CoNi2P3 (Cmc21)

The starting structure is that of NiP (Cmc21), with the Ni on one of its sites replaced by Co.

VASP relaxed the atoms and the lattice in PBE, with PBE PAW potentials (P, Co, Ni_pv), a 520 eV cutoff, Gaussian smearing of 0.1 eV and 5×5×5 k-points along the computed cell's own vectors. The spins are collinear and spin–orbit coupling is left out, so no moment has an orbital part. An atom's moment is the part within a sphere round it, so the atoms' moments needn't add up to the cell's.

Computing times, on virtual CPUs of a shared server
Method | k-points | Work | Runs | Total CPU time
PBE (VASP) | 5×5×5 | 1 cell of 12 atoms, relaxed | 6 | 2.7 h
A total includes any relaxation, mostly from another method's geometry, and further runs for band edges, spin states, other properties or references, whose cells and meshes can differ.

The PBE formation energy is against the pure elements, each relaxed by the same method, and has no fitted corrections. In a test on known compounds, such values lay typically 0.05 eV per atom from measured enthalpies, and over 0.18 in one case of ten. It doesn't show whether the crystal is stable against other compounds.

The crystal is orthorhombic, Cmc21 (No. 36), with a = 10.164 Å, b = 5.861 Å, c = 4.914 Å. These and the sites are of the conventional cell, and the computed one has 12 atoms.

Element | Site | Position | Spin moment in PBE (μB)
P | 8b | 0.1592, 0.1765, 0.0571 | 0.00
P | 4a | 0, 0.6903, 0.1907 | 0.00
Co | 4a | 0, 0.0532, 0.3589 | 0.00
Ni | 8b | 0.1479, 0.4495, 0.3824 | 0.00

Property | Method and value
Net spin moment of the 12-atom cell | PBE gives 0.00 μB
Formation energy | PBE gives −0.494 eV/atom
Volume | PBE gives 12.20 Å³ per atom

In PBE the state given has no atom with a moment of 0.1 μB or more, and no gap or one of under 0.1 eV. Its spins started with sizes of 2.5 μB on Co and 1.5 μB on Ni. The crystal was first relaxed from a start with parallel spins, and two other patterns of signs were then tried at that geometry. Both ended with much the same moments as the first. An order that wasn't tried may lie lower. The relaxation kept the symmetry of the atoms and their starting spins. Any distortions of under 0.02 Å were then averaged out.